Nb6C5P (P-31m)

Nb6C5P was modelled from NbN (P63/mmc) by replacing 83.3% of the N by C in an ordered pattern, then replacing N by P.

VASP relaxed the cell in r2SCAN, with PBE PAW potentials (C, P, Nb_sv), a 520 eV cutoff, Gaussian smearing of 0.1 eV. A copy was also relaxed with PBEsol (GPAW) and the machine-learned potential SevenNet-0.

Computing times, on virtual CPUs of a shared Intel Xeon server
Method | k-points | One run
r2SCAN (VASP) | 7×7×6 | not given
PBEsol (GPAW) | 7×7×6 | 3.7 min on 8 CPUs
MS2 (VASP) | 7×7×6 | not given
SevenNet-0 | n/a | under 1 s on 1 CPU
One run is the wall time to compute the 12-atom cell from scratch, at fixed geometry with those k-points, plus any analysis of its bands, orbitals and charges, which differs between methods.

The formation energy's elemental references include diamond-cubic C and orthorhombic P. The density of states is a broadened average over interpolated bands, and can be 20% or more from the value at the Fermi level itself.

The crystal is trigonal (P-31m). Its primitive cell in extended XYZ format, in Å:
12
Lattice="2.7573 -4.7757 0 2.7573 4.7757 0 0 0 5.4789" pbc="T T T"
C 0 0 2.739
C 2.757 -1.592 2.739
C 2.757 1.592 2.739
C 2.757 -1.592 0
C 2.757 1.592 0
P 0 0 0
Nb 1.947 0 4.034
Nb 1.784 3.089 4.034
Nb 1.784 -3.089 4.034
Nb 0.974 1.687 1.445
Nb 3.567 0 1.445
Nb 0.974 -1.687 1.445

Formation energy (eV/atom): r2SCAN gives −0.516, PBEsol gives −0.487, SevenNet-0 gives −0.426
Volume per atom (Å³): r2SCAN gives 12.02, PBEsol gives 11.74, SevenNet-0 gives 12.31
Bulk modulus (GPa): SevenNet-0 gives 229
Density of states within 0.4 eV of E_F (states/eV per atom): r2SCAN gives 0.45, PBEsol gives 0.47

It has no band gap in r2SCAN, and the states at the Fermi level are mainly Nb d.

At 0 K, SevenNet-0 finds no imaginary vibration in a supercell of 24 atoms.